Relaxed structures: WSeS

In WSeS, one S atom in 12 (site 2 of 2) was replaced by P or Bi. All runs used one cell of 36 atoms, in which the atoms and the lattice relaxed.

P substituting for S (site 2 of 2) in WSeS (P-6m2), 1 in 12, relaxed in PBE+D3(BJ) (VASP):
{"group": "P31m", "cell": {"a": 5.58, "c": 24.733}, "sites": [["P", "1a", 0, 0, 0.6899], ["S", "1a", 0, 0, 0.5635], ["S", "2b", "1/3", "2/3", 0.5636], ["S", "2b", "1/3", "2/3", 0.6882], ["S", "3c", 0, 0.3314, 0.8014], ["S", "3c", 0, 0.3333, 0.4478], ["Se", "1a", 0, 0, 0.0555], ["Se", "1a", 0, 0, 0.1938], ["Se", "2b", "1/3", "2/3", 0.0556], ["Se", "2b", "1/3", "2/3", 0.1938], ["Se", "3c", 0, 0.3333, 0.3162], ["Se", "3c", 0, 0.334, 0.9331], ["W", "1a", 0, 0, 0.3857], ["W", "1a", 0, 0, 0.8638], ["W", "2b", "1/3", "2/3", 0.3857], ["W", "2b", "1/3", "2/3", 0.8634], ["W", "3c", 0, 0.3321, 0.626], ["W", "3c", 0, 0.3333, 0.1247]]}

Bi substituting for S (site 2 of 2) in WSeS (P-6m2), 1 in 12, spin-polarized, relaxed in PBE+D3(BJ) (VASP):
{"group": "P31m", "cell": {"a": 5.584, "c": 25.365}, "sites": [["Bi", "1a", 0, 0, 0.7015], ["S", "1a", 0, 0, 0.5578], ["S", "2b", "1/3", "2/3", 0.5543], ["S", "2b", "1/3", "2/3", 0.6773], ["S", "3c", 0, 0.333, 0.4421], ["S", "3c", 0, 0.3349, 0.8119], ["Se", "1a", 0, 0, 0.0597], ["Se", "1a", 0, 0, 0.1944], ["Se", "2b", "1/3", "2/3", 0.0597], ["Se", "2b", "1/3", "2/3", 0.1944], ["Se", "3c", 0, 0.3329, 0.9403], ["Se", "3c", 0, 0.3334, 0.3138], ["W", "1a", 0, 0, 0.3814], ["W", "1a", 0, 0, 0.8724], ["W", "2b", "1/3", "2/3", 0.3815], ["W", "2b", "1/3", "2/3", 0.8727], ["W", "3c", 0, 0.3333, 0.127], ["W", "3c", 0, 0.3395, 0.6158]]}
